Relaxed structures: K2H2VOF5

One point defect at a time was put into K2H2VOF5: O vacancy; V vacancy. The perfect cell has 44 atoms. Its lattice was held, and the atoms relaxed.

K2H2VOF5 (C2/c), spin-polarized, relaxed in HSE06:
{"group": "C2/c", "cell": {"a": 9.829, "b": 8.069, "c": 7.862, "beta": 97.29}, "sites": [["F", "4e", 0, 0.0549, 0.25], ["F", "8f", 0.0787, 0.2978, 0.4871], ["F", "8f", 0.1799, 0.3046, 0.1835], ["H", "8f", 0.0281, 0.3756, 0.6566], ["K", "8f", 0.1992, 0.0021, 0.0378], ["O", "4e", 0, 0.4429, 0.75], ["V", "4e", 0, 0.2991, 0.25]]}

K2H2VOF5 (C2/c), spin-polarized, relaxed in r2SCAN+D3(BJ):
{"group": "C2/c", "cell": {"a": 9.484, "b": 7.934, "c": 7.824, "beta": 98.38}, "sites": [["F", "4e", 0, 0.0477, 0.25], ["F", "8f", 0.0795, 0.2942, 0.4902], ["F", "8f", 0.1875, 0.3023, 0.1898], ["H", "8f", 0.0301, 0.3725, 0.6574], ["K", "8f", 0.1997, 0.0061, 0.0353], ["O", "4e", 0, 0.4417, 0.75], ["V", "4e", 0, 0.2965, 0.25]]}

A neutral O vacancy in K2H2VOF5 (C2/c), 44-atom cell, spin-polarized, relaxed in HSE06:
43
Lattice="0 -8.069 0 -3.9545 4.0345 -7.7793 9.829 0 -0.0468" pbc="T T T"
F 5.066 -1.621 -7.716
F 0.163 2.5 -7.677
K -2.099 -3.96 -7.566
K 2.858 -0.03 -7.505
H 5.999 1.033 -6.606
F -2.37 -1.551 -6.379
F 2.533 2.559 -6.375
H 0.895 -3.527 -6.191
F 5.634 -3.564 -5.875
V 5.634 -1.596 -5.875
F 0.72 0.532 -5.852
O 5.634 0.485 -5.875
V 0.72 2.461 -5.852
H 0.545 -3.527 -5.513
F 3.81 -1.551 -5.325
F -1.093 2.559 -5.329
H 5.27 1.033 -5.145
K -1.418 -0.03 -4.199
K 3.539 -3.96 -4.138
F 1.277 -5.569 -4.027
F 6.203 -1.621 -4.034
F 4.605 1.697 -3.85
F -0.309 -2.48 -3.743
K 7.324 -4.036 -3.629
K 2.418 0.012 -3.602
H 5.473 -0.988 -2.758
F 6.974 -6.531 -2.558
H 0.653 -5.009 -2.623
F 2.096 -2.403 -2.433
O 5.002 -0.45 -2.086
V 5.149 -6.441 -1.984
F 0.204 -0.427 -1.984
F 5.191 -4.462 -1.941
V 0.246 -2.407 -1.94
O 0.393 -4.485 -1.839
F 3.299 -6.438 -1.492
F 8.25 -2.496 -1.414
H 4.742 -0.975 -1.302
H -0.078 -5.023 -1.167
K 2.977 -4.023 -0.323
K 7.9 -0.002 -0.343
F 5.703 -6.514 -0.181
F 0.79 -2.337 -0.075

A neutral O vacancy in K2H2VOF5 (C2/c), 44-atom cell, spin-polarized, relaxed in PBEsol:
43
Lattice="0 -8.0319 0 -3.8515 4.016 -7.6302 9.6562 0 -0.0877" pbc="T T T"
F 4.995 -1.621 -7.643
F 0.198 2.464 -7.606
K -2.014 -3.94 -7.416
K 2.84 0.01 -7.374
H 5.938 1.025 -6.545
F -2.276 -1.552 -6.261
F 2.566 2.523 -6.259
H 0.918 -3.619 -6.106
F 5.561 -3.555 -5.799
V 5.561 -1.587 -5.799
F 0.732 0.526 -5.756
O 5.561 0.466 -5.799
V 0.732 2.469 -5.756
H 0.547 -3.619 -5.405
F -1.101 2.523 -5.252
F 3.741 -1.552 -5.25
H 5.183 1.025 -5.053
K 3.479 -3.94 -4.095
K -1.375 0.01 -4.137
F 6.126 -1.621 -3.955
F 1.267 -5.567 -3.905
F 4.543 1.703 -3.833
F -0.282 -2.447 -3.714
K 7.213 -4.027 -3.608
K 2.385 0.016 -3.56
H 5.413 -0.963 -2.756
H 0.672 -4.97 -2.61
F 6.885 -6.49 -2.528
F 2.093 -2.377 -2.385
O 4.921 -0.418 -2.072
V 5.068 -6.406 -1.965
F 5.108 -4.435 -1.931
V 0.248 -2.39 -1.916
F 0.208 -0.419 -1.95
O 0.396 -4.434 -1.809
F 3.224 -6.393 -1.496
F 8.088 -2.474 -1.44
H 4.645 -0.954 -1.271
H -0.096 -4.979 -1.124
K 7.76 -0.012 -0.361
K 2.932 -4 -0.321
F 5.598 -6.463 -0.167
F 0.773 -2.313 -0.048

A neutral O vacancy in K2H2VOF5 (C2/c), 44-atom cell, spin-polarized, relaxed in r2SCAN:
43
Lattice="0 -8.0099 0 -3.8079 4.0049 -7.6905 9.6219 0 -0.1263" pbc="T T T"
F 4.997 -1.629 -7.719
F 0.199 2.466 -7.641
K -1.989 -3.91 -7.505
K 2.863 0.001 -7.474
H 5.937 1.036 -6.605
F -2.234 -1.548 -6.304
F 2.57 2.521 -6.335
H 0.931 -3.52 -6.153
F 5.563 -3.571 -5.878
V 5.563 -1.598 -5.878
O 5.563 0.484 -5.878
F 0.752 0.509 -5.815
V 0.752 2.445 -5.815
H 0.573 -3.52 -5.478
F 3.738 -1.548 -5.326
F -1.065 2.521 -5.296
H 5.19 1.036 -5.151
K -1.359 0.001 -4.156
K 3.494 -3.91 -4.126
F 1.306 -5.544 -3.99
F 6.129 -1.629 -4.038
F 4.532 1.702 -3.871
F -0.26 -2.447 -3.752
K 7.201 -4.028 -3.664
K 2.39 0.003 -3.611
H 5.403 -0.992 -2.777
F 6.886 -6.466 -2.557
H 0.671 -4.989 -2.605
F 2.116 -2.373 -2.405
O 4.929 -0.45 -2.105
V 5.054 -6.38 -2.001
F 5.093 -4.395 -1.961
F 0.22 -0.39 -1.979
V 0.258 -2.375 -1.939
O 0.383 -4.455 -1.835
F 3.196 -6.378 -1.535
F 8.048 -2.461 -1.509
H 4.641 -0.984 -1.335
H -0.09 -4.997 -1.163
K 7.733 -0.023 -0.403
K 2.922 -4.002 -0.329
F 5.573 -6.452 -0.188
F 0.781 -2.303 -0.069

A neutral O vacancy in K2H2VOF5 (C2/c), 44-atom cell, spin-polarized, relaxed in r2SCAN+D3(BJ):
43
Lattice="0 -7.9345 0 -3.7285 3.9672 -7.6805 9.4828 0 -0.1558" pbc="T T T"
F 4.957 -1.623 -7.74
F 0.234 2.435 -7.65
K -1.93 -3.86 -7.514
K 2.848 0.017 -7.491
H 5.874 1.04 -6.624
F -2.153 -1.541 -6.273
F 2.582 2.494 -6.313
H 0.939 -3.473 -6.157
F 5.501 -3.561 -5.897
V 5.501 -1.591 -5.897
O 5.501 0.487 -5.897
F 0.76 0.487 -5.819
V 0.76 2.421 -5.819
H 0.58 -3.473 -5.481
F 3.673 -1.541 -5.364
F -1.063 2.494 -5.324
H 5.128 1.04 -5.169
K 3.45 -3.86 -4.124
F 6.045 -1.623 -4.053
K -1.329 0.017 -4.146
F 1.286 -5.499 -3.988
F 4.492 1.693 -3.888
F -0.22 -2.417 -3.766
K 7.113 -4.005 -3.696
K 2.363 -0.01 -3.634
H 5.34 -0.995 -2.792
H 0.672 -4.959 -2.605
F 6.823 -6.399 -2.544
F 2.124 -2.341 -2.381
O 4.871 -0.454 -2.117
V 4.986 -6.314 -2.013
F 5.025 -4.331 -1.975
F 0.222 -0.364 -1.982
V 0.262 -2.347 -1.944
O 0.377 -4.422 -1.84
F 3.124 -6.309 -1.576
F 7.908 -2.432 -1.569
H 4.575 -0.991 -1.352
H -0.092 -4.963 -1.166
K 7.618 -0.038 -0.417
K 2.885 -3.977 -0.323
F 5.468 -6.384 -0.191
F 0.756 -2.274 -0.069

A neutral V vacancy in K2H2VOF5 (C2/c), 44-atom cell, spin-polarized, relaxed in HSE06:
43
Lattice="0 -8.069 0 -3.9545 4.0345 -7.7793 9.829 0 -0.0468" pbc="T T T"
F 4.998 -1.487 -7.677
K 2.635 0.027 -7.445
K -1.646 -4.076 -7.174
H 1.063 -2.825 -6.537
F -2.402 -1.503 -6.392
F 3.921 2.043 -6.258
H 4.648 1.374 -6.065
O 0.72 -3.412 -5.852
F 5.634 -3.272 -5.875
V 5.634 -1.299 -5.875
F 0.72 -0.301 -5.852
O 5.634 0.388 -5.875
H 6.621 1.374 -5.686
F -2.481 2.043 -5.446
F 3.842 -1.503 -5.312
H 0.377 -2.825 -5.167
K 3.086 -4.076 -4.53
K -1.195 0.027 -4.259
F 6.271 -1.487 -4.074
K 2.322 -0.042 -3.77
F 1.035 -5.82 -3.578
K 7.041 -3.981 -3.649
F -0.542 -2.553 -3.631
F 4.375 1.776 -3.56
H 0.729 -5.22 -2.814
F 1.909 -2.512 -2.754
H 5.531 -0.764 -2.839
F 6.888 -6.554 -2.626
F 0.177 -0.607 -2.084
O 5.065 -0.338 -2.086
V 5.161 -6.556 -1.966
V 0.234 -2.522 -1.959
F 5.217 -4.641 -1.84
O 0.329 -4.373 -1.839
F 8.336 -2.52 -1.345
F 3.485 -6.547 -1.171
H -0.136 -4.799 -1.085
H 4.666 -1.186 -1.111
F 1.019 -2.259 -0.365
F 5.937 -6.587 -0.294
F 4.359 -1.786 -0.347
K 8.183 0.054 -0.323
K 3.073 -4.077 -0.155

A neutral V vacancy in K2H2VOF5 (C2/c), 44-atom cell, spin-polarized, relaxed in PBEsol:
43
Lattice="0 -8.0319 0 -3.8515 4.016 -7.6302 9.6562 0 -0.0877" pbc="T T T"
F 4.91 -1.463 -7.59
K 2.561 0.129 -7.36
K -1.537 -4.149 -7.086
H 1.1 -2.779 -6.441
F -2.328 -1.497 -6.289
F 3.874 2.07 -6.194
H 4.616 1.361 -5.985
O 0.732 -3.381 -5.756
F 5.561 -3.243 -5.799
V 5.561 -1.3 -5.799
F 0.732 -0.319 -5.756
O 5.561 0.416 -5.799
H 6.505 1.361 -5.614
F -2.409 2.07 -5.317
F 3.793 -1.497 -5.223
H 0.365 -2.779 -5.07
K 3.002 -4.149 -4.425
K -1.097 0.129 -4.151
F 6.211 -1.463 -4.009
K 2.29 -0.074 -3.682
K 6.99 -3.965 -3.616
F -0.526 -2.429 -3.636
F 4.339 1.654 -3.577
F 1.002 -5.855 -3.541
H 0.627 -5.193 -2.776
H 5.555 -0.801 -2.78
F 1.911 -2.535 -2.68
F 6.859 -6.471 -2.567
F 0.233 -0.58 -1.966
O 5.134 -0.361 -1.979
V 5.108 -6.517 -1.949
F 5.084 -4.595 -1.915
O 0.183 -4.377 -1.902
V 0.208 -2.501 -1.932
F 8.114 -2.455 -1.401
F 3.406 -6.551 -1.201
H -0.238 -4.817 -1.101
H 4.689 -1.177 -1.105
K 7.983 0.051 -0.353
F 0.977 -2.362 -0.304
F 4.314 -1.839 -0.34
F 5.842 -6.445 -0.244
K 3.027 -4.09 -0.199

A neutral V vacancy in K2H2VOF5 (C2/c), 44-atom cell, spin-polarized, relaxed in r2SCAN:
43
Lattice="0 -8.0099 0 -3.8079 4.0049 -7.6905 9.6219 0 -0.1263" pbc="T T T"
F 4.908 -1.488 -7.68
K 2.62 0.074 -7.432
K -1.584 -4.051 -7.151
H 1.102 -2.743 -6.49
F -2.268 -1.516 -6.33
F 3.884 2.075 -6.27
H 4.604 1.381 -6.066
F 5.563 -3.273 -5.878
V 5.563 -1.31 -5.878
O 5.563 0.397 -5.878
O 0.752 -3.343 -5.815
F 0.752 -0.356 -5.815
H 6.523 1.381 -5.691
F -2.38 2.075 -5.36
F 3.773 -1.516 -5.3
H 0.403 -2.743 -5.14
K 3.089 -4.051 -4.479
K -1.115 0.074 -4.198
F 6.219 -1.488 -4.077
K 6.991 -3.969 -3.676
K 2.307 -0.067 -3.733
F 4.331 1.699 -3.664
F 0.979 -5.811 -3.609
F -0.473 -2.457 -3.61
H 0.688 -5.204 -2.827
H 5.475 -0.795 -2.843
F 6.817 -6.493 -2.635
F 1.963 -2.504 -2.643
O 5.01 -0.363 -2.087
V 5.061 -6.502 -2.026
F 5.067 -4.577 -1.96
F 0.245 -0.572 -1.98
O 0.303 -4.368 -1.853
V 0.251 -2.497 -1.914
F 8.118 -2.488 -1.431
F 3.349 -6.509 -1.297
H -0.162 -4.8 -1.097
H 4.624 -1.199 -1.113
K 7.944 0.036 -0.39
F 5.786 -6.462 -0.33
F 0.981 -2.306 -0.276
F 4.333 -1.806 -0.331
K 3.005 -4.072 -0.207

A neutral V vacancy in K2H2VOF5 (C2/c), 44-atom cell, spin-polarized, relaxed in r2SCAN+D3(BJ):
43
Lattice="0 -7.9345 0 -3.7285 3.9672 -7.6805 9.4828 0 -0.1558" pbc="T T T"
F 4.86 -1.481 -7.703
K 2.595 0.1 -7.458
K -1.545 -4.014 -7.174
H 1.115 -2.708 -6.489
F -2.191 -1.516 -6.307
F 3.831 2.074 -6.283
H 4.549 1.377 -6.077
F 5.501 -3.266 -5.897
V 5.501 -1.309 -5.897
O 5.501 0.398 -5.897
O 0.76 -3.31 -5.819
F 0.76 -0.357 -5.819
H 6.453 1.377 -5.717
F -2.311 2.074 -5.355
F 3.71 -1.516 -5.33
H 0.405 -2.708 -5.149
K 3.064 -4.014 -4.464
K -1.075 0.1 -4.179
F 6.143 -1.481 -4.09
K 6.934 -3.941 -3.705
K 2.284 -0.074 -3.743
F 4.296 1.663 -3.713
F 0.913 -5.768 -3.644
F -0.421 -2.408 -3.609
H 5.411 -0.807 -2.854
H 0.653 -5.167 -2.846
F 6.753 -6.423 -2.631
F 1.991 -2.475 -2.586
V 4.986 -6.435 -2.057
O 4.949 -0.372 -2.097
F 4.978 -4.512 -2.015
O 0.299 -4.339 -1.86
V 0.262 -2.468 -1.9
F 0.27 -0.545 -1.942
F 7.978 -2.455 -1.482
F 3.257 -6.442 -1.372
H -0.163 -4.774 -1.103
H 4.595 -1.2 -1.111
K 7.796 0.027 -0.408
F 5.669 -6.375 -0.348
F 4.335 -1.8 -0.313
K 2.964 -4.041 -0.214
F 0.952 -2.305 -0.244
